Relaxed structures: TiSiC2

The amount of N in TiSiC2 was varied, by putting it in place of one C atom (next to 1 Si and 3 Ti) in cells of 64, 32 and 16 atoms. In each cell the atoms and the lattice relaxed.

N substituting for C (next to 1 Si and 3 Ti) in TiSiC2 (R3m), 6.25% N, spin-polarized, relaxed in PBEsol:
{"group": "R3m", "cell": {"a": 6.328, "c": 31.887}, "sites": [["C", "3a", 0, 0, 0.253], ["C", "3a", 0, 0, 0.4967], ["C", "3a", 0, 0, 0.753], ["C", "9b", 0.0004, 0.5002, 0.4968], ["C", "9b", 0.0006, 0.5003, 0.7521], ["C", "9b", 0.0015, 0.5008, 0.9976], ["C", "9b", 0.1673, 0.3345, 0.5871], ["N", "3a", 0, 0, 0.9957], ["Si", "3a", 0, 0, 0.4368], ["Si", "3a", 0, 0, 0.9372], ["Si", "9b", 0.0001, 0.5, 0.4372], ["Si", "9b", 0.001, 0.5005, 0.9376], ["Ti", "3a", 0, 0, 0.1878], ["Ti", "3a", 0, 0, 0.6888], ["Ti", "9b", 0, 0.5, 0.1879], ["Ti", "9b", 0.0038, 0.5019, 0.6873]]}
